Relaxed structures: ZrGaSe

In ZrGaSe, one Se atom in 8 was replaced by P, S or I. All runs used one cell of 24 atoms, in which the atoms and the lattice relaxed.

ZrGaSe (P4/nmm), relaxed in GAM (VASP):
{"group": "P4/nmm", "origin": 2, "cell": {"a": 3.702, "c": 8.766}, "sites": [["Ga", "2a", 0.25, 0.75, 0], ["Se", "2c", 0.25, 0.25, 0.6343], ["Zr", "2c", 0.25, 0.25, 0.2639]]}

ZrGaSe (P4/nmm), relaxed in HSE06 (our DFT code):
{"group": "P4/nmm", "origin": 2, "cell": {"a": 3.672, "c": 8.549}, "sites": [["Ga", "2a", 0.25, 0.75, 0], ["Se", "2c", 0.25, 0.25, 0.6171], ["Zr", "2c", 0.25, 0.25, 0.2739]]}

P substituting for Se in ZrGaSe (P4/nmm), 1 in 8, relaxed in r2SCAN (our DFT code) (doubtful: the result may have an error that comes from the set-up or the analysis):
{"group": "I4mm", "cell": {"a": 7.37, "c": 17.086}, "sites": [["Ga", "8d", 0, 0.251, 0.9962], ["Ga", "8d", 0, 0.2518, 0.5011], ["P", "2a", 0, 0, 0.3547], ["Se", "2a", 0, 0, 0.8055], ["Se", "4b", 0, 0.5, 0.3084], ["Se", "8c", 0.2446, 0.2446, 0.1877], ["Zr", "2a", 0, 0, 0.128], ["Zr", "2a", 0, 0, 0.6359], ["Zr", "4b", 0, 0.5, 0.1353], ["Zr", "8c", 0.2485, 0.2485, 0.3622]]}

P substituting for Se in ZrGaSe (P4/nmm), 1 in 8, relaxed in PBEsol (our DFT code) (doubtful: the result may have an error that comes from the set-up or the analysis):
{"group": "I4mm", "cell": {"a": 7.31, "c": 16.787}, "sites": [["Ga", "8d", 0, 0.2504, 0.9968], ["Ga", "8d", 0, 0.2516, 0.5006], ["P", "2a", 0, 0, 0.3509], ["Se", "2a", 0, 0, 0.8055], ["Se", "4b", 0, 0.5, 0.3078], ["Se", "8c", 0.2458, 0.2458, 0.1883], ["Zr", "2a", 0, 0, 0.1313], ["Zr", "2a", 0, 0, 0.6362], ["Zr", "4b", 0, 0.5, 0.1358], ["Zr", "8c", 0.2484, 0.2484, 0.3614]]}

P substituting for Se in ZrGaSe (P4/nmm), 1 in 8, relaxed in GAM (VASP) (doubtful: the result may have an error that comes from the set-up or the analysis):
{"group": "I4mm", "cell": {"a": 7.395, "c": 17.425}, "sites": [["Ga", "8d", 0, 0.2501, 0.5002], ["Ga", "8d", 0, 0.2513, 0.9961], ["P", "2a", 0, 0, 0.3632], ["Se", "2a", 0, 0, 0.8109], ["Se", "4b", 0, 0.5, 0.3134], ["Se", "8c", 0.2458, 0.2458, 0.1823], ["Zr", "2a", 0, 0, 0.126], ["Zr", "2a", 0, 0, 0.6332], ["Zr", "4b", 0, 0.5, 0.1318], ["Zr", "8c", 0.2459, 0.2459, 0.3653]]}

P substituting for Se in ZrGaSe (P4/nmm), 1 in 8, relaxed in HSE06 (our DFT code) (doubtful: the result may have an error that comes from the set-up or the analysis):
{"group": "I4mm", "cell": {"a": 7.352, "c": 16.989}, "sites": [["Ga", "8d", 0, 0.2509, 0.9961], ["Ga", "8d", 0, 0.2517, 0.5009], ["P", "2a", 0, 0, 0.3555], ["Se", "2a", 0, 0, 0.8047], ["Se", "4b", 0, 0.5, 0.3074], ["Se", "8c", 0.2447, 0.2447, 0.1885], ["Zr", "2a", 0, 0, 0.1289], ["Zr", "2a", 0, 0, 0.6365], ["Zr", "4b", 0, 0.5, 0.136], ["Zr", "8c", 0.2484, 0.2484, 0.3613]]}

S substituting for Se in ZrGaSe (P4/nmm), 1 in 8, relaxed in r2SCAN (our DFT code):
{"group": "I4mm", "cell": {"a": 7.342, "c": 17.12}, "sites": [["Ga", "8d", 0, 0.2498, 0.9995], ["Ga", "8d", 0, 0.25, 0.5002], ["S", "2a", 0, 0, 0.3137], ["Se", "2a", 0, 0, 0.8107], ["Se", "4b", 0, 0.5, 0.3097], ["Se", "8c", 0.2492, 0.2492, 0.1901], ["Zr", "2a", 0, 0, 0.1367], ["Zr", "2a", 0, 0, 0.6368], ["Zr", "4b", 0, 0.5, 0.1355], ["Zr", "8c", 0.2458, 0.2458, 0.3632]]}

S substituting for Se in ZrGaSe (P4/nmm), 1 in 8, relaxed in PBEsol (our DFT code):
{"group": "I4mm", "cell": {"a": 7.287, "c": 16.782}, "sites": [["Ga", "8d", 0, 0.2498, 0.9995], ["Ga", "8d", 0, 0.25, 0.5001], ["S", "2a", 0, 0, 0.3124], ["Se", "2a", 0, 0, 0.8108], ["Se", "4b", 0, 0.5, 0.3092], ["Se", "8c", 0.2496, 0.2496, 0.1905], ["Zr", "2a", 0, 0, 0.1381], ["Zr", "2a", 0, 0, 0.6373], ["Zr", "4b", 0, 0.5, 0.1361], ["Zr", "8c", 0.2455, 0.2455, 0.3625]]}

S substituting for Se in ZrGaSe (P4/nmm), 1 in 8, relaxed in GAM (VASP):
{"group": "I4mm", "cell": {"a": 7.361, "c": 17.602}, "sites": [["Ga", "8d", 0, 0.2497, 0.5008], ["Ga", "8d", 0, 0.2506, 0.9984], ["S", "2a", 0, 0, 0.3256], ["Se", "2a", 0, 0, 0.8168], ["Se", "4b", 0, 0.5, 0.3157], ["Se", "8c", 0.2485, 0.2485, 0.1838], ["Zr", "2a", 0, 0, 0.1303], ["Zr", "2a", 0, 0, 0.633], ["Zr", "4b", 0, 0.5, 0.1313], ["Zr", "8c", 0.2447, 0.2447, 0.367]]}

S substituting for Se in ZrGaSe (P4/nmm), 1 in 8, relaxed in HSE06 (our DFT code):
{"group": "I4mm", "cell": {"a": 7.319, "c": 17.056}, "sites": [["Ga", "8d", 0, 0.2497, 0.9995], ["Ga", "8d", 0, 0.2501, 0.5001], ["S", "2a", 0, 0, 0.3115], ["Se", "2a", 0, 0, 0.8091], ["Se", "4b", 0, 0.5, 0.308], ["Se", "8c", 0.2494, 0.2494, 0.1917], ["Zr", "2a", 0, 0, 0.1381], ["Zr", "2a", 0, 0, 0.6378], ["Zr", "4b", 0, 0.5, 0.1365], ["Zr", "8c", 0.2459, 0.2459, 0.3622]]}

I substituting for Se in ZrGaSe (P4/nmm), 1 in 8, relaxed in r2SCAN (our DFT code):
{"group": "I4mm", "cell": {"a": 7.409, "c": 17.322}, "sites": [["Ga", "8d", 0, 0.2499, 0.0007], ["Ga", "8d", 0, 0.2503, 0.4999], ["I", "2a", 0, 0, 0.3085], ["Se", "2a", 0, 0, 0.81], ["Se", "4b", 0, 0.5, 0.3117], ["Se", "8c", 0.2494, 0.2494, 0.6878], ["Zr", "2a", 0, 0, 0.131], ["Zr", "2a", 0, 0, 0.6335], ["Zr", "4b", 0, 0.5, 0.1353], ["Zr", "8c", 0.2409, 0.2409, 0.8674]]}

I substituting for Se in ZrGaSe (P4/nmm), 1 in 8, relaxed in PBEsol (our DFT code):
{"group": "I4mm", "cell": {"a": 7.356, "c": 16.941}, "sites": [["Ga", "8d", 0, 0.2502, 0.0008], ["Ga", "8d", 0, 0.2503, 0.4998], ["I", "2a", 0, 0, 0.3083], ["Se", "2a", 0, 0, 0.8084], ["Se", "4b", 0, 0.5, 0.3103], ["Se", "8c", 0.2495, 0.2495, 0.6892], ["Zr", "2a", 0, 0, 0.1322], ["Zr", "2a", 0, 0, 0.6349], ["Zr", "4b", 0, 0.5, 0.1365], ["Zr", "8c", 0.2412, 0.2412, 0.8659]]}

I substituting for Se in ZrGaSe (P4/nmm), 1 in 8, relaxed in HSE06 (our DFT code):
{"group": "I4mm", "cell": {"a": 7.401, "c": 17.14}, "sites": [["Ga", "8d", 0, 0.2497, 0.0006], ["Ga", "8d", 0, 0.2505, 0.4999], ["I", "2a", 0, 0, 0.3079], ["Se", "2a", 0, 0, 0.8079], ["Se", "4b", 0, 0.5, 0.3099], ["Se", "8c", 0.2495, 0.2495, 0.6897], ["Zr", "2a", 0, 0, 0.1323], ["Zr", "2a", 0, 0, 0.6348], ["Zr", "4b", 0, 0.5, 0.1366], ["Zr", "8c", 0.241, 0.241, 0.8658]]}
